Relaxed structures: LaSc3Zn4

In LaSc3Zn4, one Sc atom in 12 (site 2 of 3) was replaced by Mg, Hf or Ta. All runs used one cell of 32 atoms, in which the atoms and the lattice relaxed.

LaSc3Zn4 (P4/mmm), relaxed in r2SCAN+D3(BJ):
{"group": "P4/mmm", "cell": {"a": 4.83, "c": 6.886}, "sites": [["La", "1a", 0, 0, 0], ["Sc", "1b", 0, 0, 0.5], ["Sc", "1c", 0.5, 0.5, 0], ["Sc", "1d", 0.5, 0.5, 0.5], ["Zn", "4i", 0, 0.5, 0.2813]]}

Mg substituting for Sc (site 2 of 3) in LaSc3Zn4 (P4/mmm), 1 in 12, relaxed in r2SCAN:
{"group": "I4/mmm", "cell": {"a": 9.749, "c": 13.836}, "sites": [["La", "8h", 0.2477, 0.2477, 0], ["Mg", "2a", 0, 0, 0], ["Sc", "2b", 0, 0, 0.5], ["Sc", "4c", 0, 0.5, 0], ["Sc", "4d", 0, 0.5, 0.25], ["Sc", "4e", 0, 0, 0.2451], ["Sc", "8f", 0.25, 0.25, 0.25], ["Zn", "16n", 0, 0.2458, 0.3597], ["Zn", "16n", 0, 0.2531, 0.1412]]}

Mg substituting for Sc (site 2 of 3) in LaSc3Zn4 (P4/mmm), 1 in 12, relaxed in PBEsol:
{"group": "I4/mmm", "cell": {"a": 9.653, "c": 13.644}, "sites": [["La", "8h", 0.2478, 0.2478, 0.5], ["Mg", "2b", 0, 0, 0.5], ["Sc", "2a", 0, 0, 0], ["Sc", "4c", 0, 0.5, 0], ["Sc", "4d", 0, 0.5, 0.25], ["Sc", "4e", 0, 0, 0.254], ["Sc", "8f", 0.25, 0.25, 0.25], ["Zn", "16n", 0, 0.2461, 0.1394], ["Zn", "16n", 0, 0.2531, 0.3597]]}

Mg substituting for Sc (site 2 of 3) in LaSc3Zn4 (P4/mmm), 1 in 12, relaxed in r2SCAN+D3(BJ):
{"group": "I4/mmm", "cell": {"a": 9.677, "c": 13.731}, "sites": [["La", "8h", 0.2477, 0.2477, 0.5], ["Mg", "2b", 0, 0, 0.5], ["Sc", "2a", 0, 0, 0], ["Sc", "4c", 0, 0.5, 0], ["Sc", "4d", 0, 0.5, 0.25], ["Sc", "4e", 0, 0, 0.2549], ["Sc", "8f", 0.25, 0.25, 0.25], ["Zn", "16n", 0, 0.2457, 0.1401], ["Zn", "16n", 0, 0.2527, 0.3592]]}

Hf substituting for Sc (site 2 of 3) in LaSc3Zn4 (P4/mmm), 1 in 12, relaxed in r2SCAN:
{"group": "I4/mmm", "cell": {"a": 9.722, "c": 13.83}, "sites": [["Hf", "2b", 0, 0, 0.5], ["La", "8h", 0.2476, 0.2476, 0], ["Sc", "2a", 0, 0, 0], ["Sc", "4c", 0, 0.5, 0], ["Sc", "4d", 0, 0.5, 0.25], ["Sc", "4e", 0, 0, 0.2477], ["Sc", "8f", 0.25, 0.25, 0.25], ["Zn", "16n", 0, 0.2432, 0.3609], ["Zn", "16n", 0, 0.2511, 0.1413]]}

Hf substituting for Sc (site 2 of 3) in LaSc3Zn4 (P4/mmm), 1 in 12, relaxed in PBEsol:
{"group": "I4/mmm", "cell": {"a": 9.599, "c": 13.709}, "sites": [["Hf", "2b", 0, 0, 0.5], ["La", "8h", 0.2486, 0.2486, 0], ["Sc", "2a", 0, 0, 0], ["Sc", "4c", 0, 0.5, 0], ["Sc", "4d", 0, 0.5, 0.25], ["Sc", "4e", 0, 0, 0.2489], ["Sc", "8f", 0.25, 0.25, 0.25], ["Zn", "16n", 0, 0.2453, 0.3612], ["Zn", "16n", 0, 0.251, 0.1403]]}

Hf substituting for Sc (site 2 of 3) in LaSc3Zn4 (P4/mmm), 1 in 12, relaxed in r2SCAN+D3(BJ):
{"group": "I4/mmm", "cell": {"a": 9.645, "c": 13.74}, "sites": [["Hf", "2b", 0, 0, 0.5], ["La", "8h", 0.2474, 0.2474, 0], ["Sc", "2a", 0, 0, 0], ["Sc", "4c", 0, 0.5, 0], ["Sc", "4d", 0, 0.5, 0.25], ["Sc", "4e", 0, 0, 0.2478], ["Sc", "8f", 0.25, 0.25, 0.25], ["Zn", "16n", 0, 0.2437, 0.361], ["Zn", "16n", 0, 0.2512, 0.1411]]}

Ta substituting for Sc (site 2 of 3) in LaSc3Zn4 (P4/mmm), 1 in 12, relaxed in r2SCAN:
{"group": "I4/mmm", "cell": {"a": 9.684, "c": 13.799}, "sites": [["La", "8h", 0.2493, 0.2493, 0], ["Sc", "2a", 0, 0, 0], ["Sc", "4c", 0, 0.5, 0], ["Sc", "4d", 0, 0.5, 0.25], ["Sc", "4e", 0, 0, 0.2479], ["Sc", "8f", 0.25, 0.25, 0.25], ["Ta", "2b", 0, 0, 0.5], ["Zn", "16n", 0, 0.2385, 0.3625], ["Zn", "16n", 0, 0.2499, 0.1407]]}

Ta substituting for Sc (site 2 of 3) in LaSc3Zn4 (P4/mmm), 1 in 12, relaxed in PBEsol:
{"group": "I4/mmm", "cell": {"a": 9.567, "c": 13.67}, "sites": [["La", "8h", 0.25, 0.25, 0.5], ["Sc", "2a", 0, 0, 0], ["Sc", "4c", 0, 0.5, 0], ["Sc", "4d", 0, 0.5, 0.25], ["Sc", "4e", 0, 0, 0.2491], ["Sc", "8f", 0.25, 0.25, 0.25], ["Ta", "2b", 0, 0, 0.5], ["Zn", "16n", 0, 0.2406, 0.3628], ["Zn", "16n", 0, 0.2499, 0.1398]]}

Ta substituting for Sc (site 2 of 3) in LaSc3Zn4 (P4/mmm), 1 in 12, relaxed in r2SCAN+D3(BJ):
{"group": "I4/mmm", "cell": {"a": 9.608, "c": 13.705}, "sites": [["La", "8h", 0.2488, 0.2488, 0], ["Sc", "2a", 0, 0, 0], ["Sc", "4c", 0, 0.5, 0], ["Sc", "4d", 0, 0.5, 0.25], ["Sc", "4e", 0, 0, 0.2479], ["Sc", "8f", 0.25, 0.25, 0.25], ["Ta", "2b", 0, 0, 0.5], ["Zn", "16n", 0, 0.2391, 0.3627], ["Zn", "16n", 0, 0.2502, 0.1406]]}
